Relaxed structures: Hf3Ge2

In Hf3Ge2, one Ge atom in 12 was replaced by Mg or Pt. All runs used one cell of 30 atoms, in which the atoms and the lattice relaxed.

Hf3Ge2 (P4/mbm), relaxed in HISS:
{"group": "P4/mbm", "cell": {"a": 7.09, "c": 3.713}, "sites": [["Ge", "4g", 0.1306, 0.3694, 0], ["Hf", "2a", 0, 0, 0], ["Hf", "4h", 0.1698, 0.6698, 0.5]]}

Mg substituting for Ge in Hf3Ge2 (P4/mbm), 1 in 12, relaxed in r2SCAN:
{"group": "Amm2", "cell": {"a": 11.019, "b": 10.175, "c": 10.13}, "sites": [["Ge", "2a", 0, 0, 0.1267], ["Ge", "4c", 0.3265, 0, 0.8701], ["Ge", "4c", 0.3337, 0, 0.1314], ["Ge", "4d", 0, 0.1308, 0.4985], ["Ge", "8f", 0.3366, 0.13, 0.4999], ["Hf", "2b", 0.5, 0, 0.3292], ["Hf", "2b", 0.5, 0, 0.6747], ["Hf", "4c", 0.1666, 0, 0.3298], ["Hf", "4c", 0.168, 0, 0.6624], ["Hf", "4d", 0, 0.247, 0.2475], ["Hf", "4e", 0.5, 0.1677, 0.9999], ["Hf", "8f", 0.1703, 0.1763, 0.0048], ["Hf", "8f", 0.3339, 0.25, 0.7495], ["Mg", "2a", 0, 0, 0.8737]]}

Mg substituting for Ge in Hf3Ge2 (P4/mbm), 1 in 12, relaxed in PBEsol:
{"group": "Amm2", "cell": {"a": 10.901, "b": 10.113, "c": 10.073}, "sites": [["Ge", "2a", 0, 0, 0.1267], ["Ge", "4c", 0.3261, 0, 0.8706], ["Ge", "4c", 0.3335, 0, 0.1307], ["Ge", "4d", 0, 0.1301, 0.4986], ["Ge", "8f", 0.3371, 0.1294, 0.4997], ["Hf", "2b", 0.5, 0, 0.3281], ["Hf", "2b", 0.5, 0, 0.6758], ["Hf", "4c", 0.1668, 0, 0.3294], ["Hf", "4c", 0.1686, 0, 0.6625], ["Hf", "4d", 0, 0.2469, 0.2477], ["Hf", "4e", 0.5, 0.1679, 0.9998], ["Hf", "8f", 0.1701, 0.177, 0.0051], ["Hf", "8f", 0.3337, 0.2499, 0.7495], ["Mg", "2a", 0, 0, 0.8735]]}

Mg substituting for Ge in Hf3Ge2 (P4/mbm), 1 in 12, relaxed in HISS:
{"group": "Amm2", "cell": {"a": 11.02, "b": 10.151, "c": 10.114}, "sites": [["Ge", "2a", 0, 0, 0.1265], ["Ge", "4c", 0.3266, 0, 0.8705], ["Ge", "4c", 0.3338, 0, 0.1313], ["Ge", "4d", 0, 0.1308, 0.4982], ["Ge", "8f", 0.3365, 0.1298, 0.5], ["Hf", "2b", 0.5, 0, 0.3294], ["Hf", "2b", 0.5, 0, 0.6743], ["Hf", "4c", 0.1666, 0, 0.3299], ["Hf", "4c", 0.1677, 0, 0.6621], ["Hf", "4d", 0, 0.2469, 0.2474], ["Hf", "4e", 0.5, 0.1676, 0.0003], ["Hf", "8f", 0.1705, 0.1761, 0.0046], ["Hf", "8f", 0.3337, 0.25, 0.7496], ["Mg", "2a", 0, 0, 0.8735]]}

Mg substituting for Ge in Hf3Ge2 (P4/mbm), 1 in 12, relaxed in HSE06:
{"group": "Amm2", "cell": {"a": 11.042, "b": 10.187, "c": 10.148}, "sites": [["Ge", "2a", 0, 0, 0.1267], ["Ge", "4c", 0.3264, 0, 0.8703], ["Ge", "4c", 0.3337, 0, 0.1314], ["Ge", "4d", 0, 0.1309, 0.4983], ["Ge", "8f", 0.3367, 0.1299, 0.4999], ["Hf", "2b", 0.5, 0, 0.3293], ["Hf", "2b", 0.5, 0, 0.6747], ["Hf", "4c", 0.1667, 0, 0.3299], ["Hf", "4c", 0.1679, 0, 0.662], ["Hf", "4d", 0, 0.2469, 0.2474], ["Hf", "4e", 0.5, 0.1675, 0.0002], ["Hf", "8f", 0.1704, 0.1763, 0.0048], ["Hf", "8f", 0.3338, 0.2499, 0.7495], ["Mg", "2a", 0, 0, 0.8733]]}

Pt substituting for Ge in Hf3Ge2 (P4/mbm), 1 in 12, relaxed in r2SCAN:
{"group": "Amm2", "cell": {"a": 11.127, "b": 10.084, "c": 10.075}, "sites": [["Ge", "2a", 0, 0, 0.1287], ["Ge", "4c", 0.3327, 0, 0.8695], ["Ge", "4c", 0.334, 0, 0.1302], ["Ge", "4d", 0, 0.1306, 0.4993], ["Ge", "8f", 0.3344, 0.1302, 0.4999], ["Hf", "2b", 0.5, 0, 0.33], ["Hf", "2b", 0.5, 0, 0.6703], ["Hf", "4c", 0.1664, 0, 0.6695], ["Hf", "4c", 0.1674, 0, 0.3276], ["Hf", "4d", 0, 0.2473, 0.7515], ["Hf", "4e", 0.5, 0.1696, 0], ["Hf", "8f", 0.1681, 0.1718, 0.0022], ["Hf", "8f", 0.3361, 0.2497, 0.2495], ["Pt", "2a", 0, 0, 0.8696]]}

Pt substituting for Ge in Hf3Ge2 (P4/mbm), 1 in 12, relaxed in PBEsol:
{"group": "Amm2", "cell": {"a": 11.013, "b": 10.023, "c": 10.02}, "sites": [["Ge", "2a", 0, 0, 0.1284], ["Ge", "4c", 0.3329, 0, 0.87], ["Ge", "4c", 0.3339, 0, 0.1299], ["Ge", "4d", 0, 0.13, 0.4991], ["Ge", "8f", 0.3344, 0.1296, 0.4997], ["Hf", "2b", 0.5, 0, 0.3291], ["Hf", "2b", 0.5, 0, 0.6709], ["Hf", "4c", 0.1668, 0, 0.67], ["Hf", "4c", 0.1673, 0, 0.3271], ["Hf", "4d", 0, 0.2472, 0.7513], ["Hf", "4e", 0.5, 0.1703, 0.0001], ["Hf", "8f", 0.1683, 0.1722, 0.0024], ["Hf", "8f", 0.3356, 0.2498, 0.2495], ["Pt", "2a", 0, 0, 0.8702]]}

Pt substituting for Ge in Hf3Ge2 (P4/mbm), 1 in 12, relaxed in HISS:
{"group": "Amm2", "cell": {"a": 11.134, "b": 10.064, "c": 10.055}, "sites": [["Ge", "2a", 0, 0, 0.1283], ["Ge", "4c", 0.3322, 0, 0.8696], ["Ge", "4c", 0.334, 0, 0.1299], ["Ge", "4d", 0, 0.1304, 0.4995], ["Ge", "8f", 0.3347, 0.13, 0.4999], ["Hf", "2b", 0.5, 0, 0.3306], ["Hf", "2b", 0.5, 0, 0.6703], ["Hf", "4c", 0.1662, 0, 0.6687], ["Hf", "4c", 0.1677, 0, 0.3277], ["Hf", "4d", 0, 0.2468, 0.7517], ["Hf", "4e", 0.5, 0.1689, 0], ["Hf", "8f", 0.1683, 0.172, 0.0023], ["Hf", "8f", 0.3377, 0.2497, 0.2494], ["Pt", "2a", 0, 0, 0.8705]]}

Pt substituting for Ge in Hf3Ge2 (P4/mbm), 1 in 12, relaxed in HSE06:
{"group": "Amm2", "cell": {"a": 11.151, "b": 10.099, "c": 10.091}, "sites": [["Ge", "2a", 0, 0, 0.1283], ["Ge", "4c", 0.3322, 0, 0.8696], ["Ge", "4c", 0.334, 0, 0.1301], ["Ge", "4d", 0, 0.1305, 0.4994], ["Ge", "8f", 0.3345, 0.1301, 0.4999], ["Hf", "2b", 0.5, 0, 0.3306], ["Hf", "2b", 0.5, 0, 0.6703], ["Hf", "4c", 0.1662, 0, 0.6689], ["Hf", "4c", 0.1675, 0, 0.3275], ["Hf", "4d", 0, 0.2468, 0.7517], ["Hf", "4e", 0.5, 0.1692, 0], ["Hf", "8f", 0.1682, 0.1718, 0.0023], ["Hf", "8f", 0.3374, 0.2497, 0.2494], ["Pt", "2a", 0, 0, 0.8698]]}
